Relaxed structures: AlS

In a sheet of AlS, one Al atom in 18 was replaced by Ge, Cd or Sn. All runs used one cell of 36 atoms, in which the atoms and the in-plane lattice relaxed.

Ge substituting for Al in a sheet of AlS, 1 in 18, spin-polarized, relaxed in r2SCAN (VASP):
36
Lattice="10.6809 0 0 -5.3405 9.25 0 0 0 17.7701" pbc="T T F"
S 3.564 2.058 6.54
S 7.117 2.058 6.54
S -1.775 5.142 6.523
S 1.775 5.142 6.523
S 5.34 5.135 6.54
S 0 8.217 6.523
S 0 2.076 6.578
S -3.543 8.212 6.578
S 3.543 8.212 6.578
Al 0 0 7.454
Al 3.597 0.016 7.608
Al 7.084 0.016 7.608
Al 1.812 3.107 7.608
Al 5.34 3.083 7.611
Al 8.869 3.107 7.608
Al 3.556 6.127 7.608
Al 7.125 6.127 7.608
Al 0 6.167 7.597
Ge 0 0 10.016
Al -1.782 3.122 10.18
Al 1.782 3.122 10.18
Al 5.34 3.083 10.198
Al -3.527 6.146 10.18
Al 3.527 6.146 10.18
Al 0 6.167 10.185
Al -1.745 9.232 10.18
Al 1.745 9.232 10.18
S 1.74 1.004 11.184
S 8.941 1.004 11.184
S 5.34 7.241 11.184
S 5.34 1.034 11.277
S 0 4.114 11.254
S 3.565 4.108 11.277
S 7.116 4.108 11.277
S -1.778 7.193 11.254
S 1.778 7.193 11.254

Ge substituting for Al in a sheet of AlS, 1 in 18, spin-polarized, relaxed in PBEsol (GPAW):
36
Lattice="10.6011 0 0 -5.3006 9.1808 0 0 0 17.7701" pbc="T T F"
S 3.538 2.042 6.499
S 7.063 2.042 6.499
S 0 2.066 6.548
S -1.76 5.104 6.478
S 1.76 5.104 6.478
S 5.301 5.096 6.499
S -3.511 8.148 6.548
S 3.511 8.148 6.548
S 0 8.153 6.478
Al 0 0 7.463
Al 3.578 0.017 7.607
Al 7.023 0.017 7.607
Al 1.803 3.09 7.607
Al 5.301 3.06 7.607
Al 8.798 3.09 7.607
Al 0 6.121 7.595
Al 3.526 6.074 7.607
Al 7.075 6.074 7.607
Ge 0 0 10.026
Al -1.773 3.109 10.18
Al 1.773 3.109 10.18
Al 5.301 3.06 10.198
Al -3.495 6.091 10.18
Al 0 6.121 10.186
Al 3.495 6.091 10.18
Al -1.722 9.162 10.18
Al 1.722 9.162 10.18
S 1.728 0.998 11.212
S 8.873 0.998 11.212
S 5.301 7.185 11.212
S 5.301 1.029 11.323
S 0 4.083 11.296
S 3.542 4.076 11.323
S 7.059 4.076 11.323
S -1.765 7.139 11.296
S 1.765 7.139 11.296

Cd substituting for Al in a sheet of AlS, 1 in 18, spin-polarized, relaxed in r2SCAN (VASP):
36
Lattice="10.8246 0 0 -5.4123 9.3744 0 0 0 17.7701" pbc="T T F"
S 0 2.131 6.564
S 3.613 2.086 6.562
S 7.211 2.086 6.562
S -1.804 5.208 6.551
S 1.804 5.208 6.551
S 5.412 5.202 6.562
S -3.567 8.309 6.564
S 0 8.333 6.551
S 3.567 8.309 6.564
Al 0 0 7.308
Al 3.644 0.019 7.619
Al 7.181 0.019 7.619
Al 1.838 3.146 7.619
Al 5.412 3.125 7.614
Al 8.987 3.146 7.619
Al 0 6.25 7.595
Al 3.606 6.21 7.619
Al 7.218 6.21 7.619
Cd 0 0 10.097
Al 3.624 0.022 10.199
Al 7.2 0.022 10.199
Al 1.831 3.128 10.199
Al 5.412 3.125 10.208
Al 8.993 3.128 10.199
Al 0 6.25 10.174
Al 3.619 6.225 10.199
Al 7.205 6.225 10.199
S 5.412 1.043 11.221
S 1.933 1.116 11.24
S 8.892 1.116 11.24
S 0 4.165 11.181
S 3.609 4.166 11.221
S 7.215 4.166 11.221
S 5.412 7.143 11.24
S -1.805 7.292 11.181
S 1.805 7.292 11.181

Cd substituting for Al in a sheet of AlS, 1 in 18, spin-polarized, relaxed in PBEsol (GPAW):
36
Lattice="10.7521 0 0 -5.3761 9.3116 0 0 0 17.7701" pbc="T T F"
S 3.591 2.074 6.525
S 7.161 2.074 6.525
S -1.791 5.174 6.497
S 1.791 5.174 6.497
S 5.376 5.165 6.525
S 0 8.275 6.497
S 0 2.117 6.554
S -3.543 8.253 6.554
S 3.543 8.253 6.554
Al 0 0 7.381
Al 3.632 0.018 7.615
Al 7.12 0.018 7.615
Al 1.832 3.136 7.615
Al 5.376 3.104 7.618
Al 8.92 3.136 7.615
Al 0 6.208 7.578
Al 3.576 6.157 7.615
Al 7.176 6.157 7.615
Cd 0 0 10.12
Al 3.614 0.023 10.193
Al 7.138 0.023 10.193
Al 1.827 3.118 10.193
Al 5.376 3.104 10.218
Al 8.925 3.118 10.193
Al 0 6.208 10.162
Al 3.589 6.17 10.193
Al 7.163 6.17 10.193
S 0 4.139 11.21
S -1.792 7.242 11.21
S 1.792 7.242 11.21
S 5.376 1.037 11.274
S 1.914 1.105 11.252
S 8.838 1.105 11.252
S 3.586 4.137 11.274
S 7.166 4.137 11.274
S 5.376 7.101 11.252

Sn substituting for Al in a sheet of AlS, 1 in 18, spin-polarized, relaxed in r2SCAN (VASP):
36
Lattice="10.7203 0 0 -5.3602 9.2841 0 0 0 17.7701" pbc="T T F"
S 0 2.12 6.492
S -3.524 8.224 6.492
S 3.524 8.224 6.492
S 3.575 2.064 6.551
S 7.145 2.064 6.551
S -1.784 5.159 6.562
S 1.784 5.159 6.562
S 5.36 5.156 6.551
S 0 8.249 6.562
Al 0 0 7.247
Al 3.586 0.015 7.612
Al 7.134 0.015 7.612
Al 1.806 3.098 7.612
Al 5.36 3.095 7.612
Al 8.914 3.098 7.612
Al 0 6.189 7.616
Al 3.58 6.171 7.612
Al 7.14 6.171 7.612
Sn 0 0 9.956
Al -1.791 3.112 10.197
Al 1.791 3.112 10.197
Al 5.36 3.095 10.195
Al -3.56 6.177 10.197
Al 0 6.189 10.196
Al 3.56 6.177 10.197
Al -1.77 9.279 10.197
Al 1.77 9.279 10.197
S 0 4.127 11.245
S -1.786 7.221 11.245
S 1.786 7.221 11.245
S 5.36 1.037 11.252
S 1.837 1.061 11.292
S 8.883 1.061 11.292
S 3.578 4.123 11.252
S 7.142 4.123 11.252
S 5.36 7.163 11.292

Sn substituting for Al in a sheet of AlS, 1 in 18, spin-polarized, relaxed in PBEsol (GPAW):
36
Lattice="10.6393 0 0 -5.3197 9.2139 0 0 0 17.7701" pbc="T T F"
S 3.549 2.049 6.51
S 7.09 2.049 6.51
S 0 2.114 6.46
S -1.769 5.121 6.52
S 1.769 5.121 6.52
S 5.32 5.116 6.51
S -3.489 8.157 6.46
S 0 8.186 6.52
S 3.489 8.157 6.46
Al 0 0 7.249
Al 3.564 0.016 7.612
Al 7.076 0.016 7.612
Al 1.796 3.078 7.612
Al 5.32 3.071 7.611
Al 8.844 3.078 7.612
Al 0 6.143 7.617
Al 3.552 6.12 7.612
Al 7.088 6.12 7.612
Sn 0 0 9.958
Al -1.779 3.096 10.197
Al 1.779 3.096 10.197
Al 5.32 3.071 10.196
Al -3.528 6.125 10.197
Al 0 6.143 10.199
Al 3.528 6.125 10.197
Al -1.749 9.207 10.197
Al 1.749 9.207 10.197
S 1.816 1.049 11.314
S 5.32 1.031 11.299
S 8.823 1.049 11.314
S 0 4.095 11.289
S 3.553 4.091 11.299
S 7.086 4.091 11.299
S 5.32 7.116 11.314
S -1.773 7.166 11.289
S 1.773 7.166 11.289
